Relaxed structures: NiCu

Biaxial strain was applied to NiCu in the (0001) plane. Positive strain is tensile. Indices refer to the conventional cell of the ordered crystal (R-3m). On the cubic axes of the simpler crystal in which Ni and Cu aren't told apart, (0001) is of the type {111}. The atoms and the rest of the lattice relaxed, so that the only stress is the imposed one.

NiCu (R-3m), -2% biaxial strain in the (0001) plane, spin-polarized, relaxed in PBEsol (VASP):
{"group": "R-3m", "cell": {"a": 2.424, "c": 12.358}, "sites": [["Cu", "3a", 0, 0, 0], ["Ni", "3b", 0, 0, 0.5]]}

NiCu (R-3m), -1% biaxial strain in the (0001) plane, spin-polarized, relaxed in PBEsol (VASP):
{"group": "R-3m", "cell": {"a": 2.449, "c": 12.278}, "sites": [["Cu", "3a", 0, 0, 0], ["Ni", "3b", 0, 0, 0.5]]}

NiCu (R-3m), +1% biaxial strain in the (0001) plane, spin-polarized, relaxed in PBEsol (VASP):
{"group": "R-3m", "cell": {"a": 2.498, "c": 12.12}, "sites": [["Cu", "3a", 0, 0, 0], ["Ni", "3b", 0, 0, 0.5]]}

NiCu (R-3m), +2% biaxial strain in the (0001) plane, spin-polarized, relaxed in PBEsol (VASP):
{"group": "R-3m", "cell": {"a": 2.523, "c": 12.042}, "sites": [["Cu", "3a", 0, 0, 0], ["Ni", "3b", 0, 0, 0.5]]}

NiCu (R-3m), +2% biaxial strain in the (0001) plane, other dimensions held, spin-polarized, relaxed in PBEsol (VASP):
{"group": "R-3m", "cell": {"a": 2.523, "c": 12.199}, "sites": [["Cu", "3a", 0, 0, 0], ["Ni", "3b", 0, 0, 0.5]]}
